Pt11Ni2In9 (C2/m)

The starting structure is that of Pt13In9 (C2/m), with the Pt on one of its sites replaced by Ni.

Method
VASP relaxed the atoms and the lattice in PBE, with PBE PAW potentials (Ni_pv, In_d, Pt), a 520 eV cutoff, Gaussian smearing of 0.1 eV and 4×4×4 k-points along the computed cell's own vectors. The spins are collinear and spin–orbit coupling is left out, so no moment has an orbital part. An atom's moment is the part within a sphere round it, so the atoms' moments needn't add up to the cell's.

Computing times, on virtual CPUs of a shared server
Method | k-points | Work | Runs | Total CPU time
PBE (VASP) | 4×4×4 | 1 cell of 22 atoms, relaxed | 3 | 4.6 h
A total includes any relaxation, mostly from another method's geometry, and further runs for band edges, spin states, other properties or references, whose cells and meshes can differ.

The PBE formation energy is against the pure elements, each relaxed by the same method, and has no fitted corrections. In a test on known compounds, such values lay typically 0.05 eV per atom from measured enthalpies, and over 0.18 in one case of ten. It doesn't show whether the crystal is stable against other compounds.

Structure
The crystal is monoclinic (C2/m). Its 22-atom cell in JSON:
{"lattice_angstrom": [[5.6388, -4.4229, -0.0448], [5.6388, 4.4229, -0.0448], [-5.6126, 0.0, 7.8609]], "species": ["Ni", "Ni", "In", "In", "In", "In", "In", "In", "In", "In", "In", "Pt", "Pt", "Pt", "Pt", "Pt", "Pt", "Pt", "Pt", "Pt", "Pt", "Pt"], "fractional": [[0.547, 0.547, 0.8238], [0.453, 0.453, 0.1762], [0.3013, 0.3013, 0.8437], [0.1781, 0.7465, 0.6903], [0.8194, 0.8194, 0.8848], [0.1806, 0.1806, 0.1152], [0.5, 0.5, 0.5], [0.6987, 0.6987, 0.1563], [0.7465, 0.1781, 0.6903], [0.2535, 0.8219, 0.3097], [0.8219, 0.2535, 0.3097], [0.0602, 0.5405, 0.3396], [0.5405, 0.0602, 0.3396], [0.7334, 0.7334, 0.4766], [0.9398, 0.4595, 0.6604], [0.2541, 0.7459, 0.0], [0.2666, 0.2666, 0.5234], [0.7459, 0.2541, 0.0], [0.0, 0.0, 0.5], [0.4595, 0.9398, 0.6604], [0.5, 0.0, 0.0], [0.0, 0.5, 0.0]]}

Spin moments in μB, in the same order of atoms:
PBE: 0.00 0.00 0.00 0.00 0.00 0.00 0.00 0.00 0.00 0.00 0.00 0.00 0.00 0.00 0.00 0.00 0.00 0.00 0.00 0.00 0.00 0.00

Results
Net spin moment of the 22-atom cell: PBE gives 0.00 μB
Formation energy: PBE gives −0.381 eV/atom
Volume: PBE gives 17.72 Å³ per atom

In PBE the state given has no atom with a moment of 0.1 μB or more, and no gap or one of under 0.1 eV. Its spins started with sizes of 1.5 μB on Ni. The crystal was first relaxed from a start with parallel spins, and one other pattern of signs was then tried at that geometry. That ended with much the same moments as the first. An order that wasn't tried may lie lower. The relaxation kept the symmetry of the atoms and their starting spins. Any distortions of under 0.02 Å were then averaged out.